Relaxed structures: Nb3B2

In Nb3B2, one Nb atom in 18 (6-fold site) was replaced by Ta or W. All runs used one cell of 30 atoms, in which the atoms and the lattice relaxed.

Ta substituting for Nb (6-fold site) in Nb3B2 (P4/mbm), 1 in 18, relaxed in r2SCAN (VASP):
{"group": "Amm2", "cell": {"a": 9.877, "b": 8.778, "c": 8.768}, "sites": [["B", "2b", 0.5, 0, 0.1055], ["B", "2b", 0.5, 0, 0.8944], ["B", "4c", 0.1661, 0, 0.1064], ["B", "4c", 0.1666, 0, 0.8949], ["B", "4e", 0.5, 0.1055, 0.4999], ["B", "8f", 0.1662, 0.1055, 0.4994], ["Nb", "2a", 0, 0, 0.6787], ["Nb", "4c", 0.3332, 0, 0.3215], ["Nb", "4c", 0.3333, 0, 0.6782], ["Nb", "4d", 0, 0.1787, 0.0002], ["Nb", "4e", 0.5, 0.25, 0.75], ["Nb", "8f", 0.1669, 0.2496, 0.7499], ["Nb", "8f", 0.3333, 0.1783, 0], ["Ta", "2a", 0, 0, 0.322]]}

Ta substituting for Nb (6-fold site) in Nb3B2 (P4/mbm), 1 in 18, relaxed in PBEsol (VASP):
{"group": "Amm2", "cell": {"a": 9.8, "b": 8.721, "c": 8.712}, "sites": [["B", "2b", 0.5, 0, 0.106], ["B", "2b", 0.5, 0, 0.8939], ["B", "4c", 0.1662, 0, 0.1068], ["B", "4c", 0.1666, 0, 0.8944], ["B", "4e", 0.5, 0.106, 0.4999], ["B", "8f", 0.1663, 0.106, 0.4995], ["Nb", "2a", 0, 0, 0.6788], ["Nb", "4c", 0.3332, 0, 0.3214], ["Nb", "4c", 0.3333, 0, 0.6783], ["Nb", "4d", 0, 0.1787, 0.0001], ["Nb", "4e", 0.5, 0.25, 0.25], ["Nb", "8f", 0.1669, 0.2496, 0.7499], ["Nb", "8f", 0.3333, 0.1784, 0], ["Ta", "2a", 0, 0, 0.3218]]}

W substituting for Nb (6-fold site) in Nb3B2 (P4/mbm), 1 in 18, relaxed in r2SCAN (VASP):
{"group": "Amm2", "cell": {"a": 9.859, "b": 8.772, "c": 8.743}, "sites": [["B", "2b", 0.5, 0, 0.1059], ["B", "2b", 0.5, 0, 0.8944], ["B", "4c", 0.1645, 0, 0.1079], ["B", "4c", 0.1663, 0, 0.8943], ["B", "4e", 0.5, 0.1058, 0.4995], ["B", "8f", 0.1651, 0.1054, 0.4985], ["Nb", "2a", 0, 0, 0.6774], ["Nb", "4c", 0.3325, 0, 0.3215], ["Nb", "4c", 0.3329, 0, 0.678], ["Nb", "4d", 0, 0.1783, 0.0005], ["Nb", "4e", 0.5, 0.2497, 0.75], ["Nb", "8f", 0.1654, 0.2496, 0.2502], ["Nb", "8f", 0.3327, 0.1783, 0.0003], ["W", "2a", 0, 0, 0.3227]]}

W substituting for Nb (6-fold site) in Nb3B2 (P4/mbm), 1 in 18, relaxed in PBEsol (VASP):
{"group": "Amm2", "cell": {"a": 9.78, "b": 8.716, "c": 8.686}, "sites": [["B", "2b", 0.5, 0, 0.1064], ["B", "2b", 0.5, 0, 0.8939], ["B", "4c", 0.1646, 0, 0.1083], ["B", "4c", 0.1663, 0, 0.8939], ["B", "4e", 0.5, 0.1063, 0.4995], ["B", "8f", 0.1652, 0.106, 0.4986], ["Nb", "2a", 0, 0, 0.6777], ["Nb", "4c", 0.3325, 0, 0.3213], ["Nb", "4c", 0.333, 0, 0.6781], ["Nb", "4d", 0, 0.1785, 0.0004], ["Nb", "4e", 0.5, 0.2497, 0.75], ["Nb", "8f", 0.1655, 0.2498, 0.2502], ["Nb", "8f", 0.3328, 0.1785, 0.0003], ["W", "2a", 0, 0, 0.3224]]}
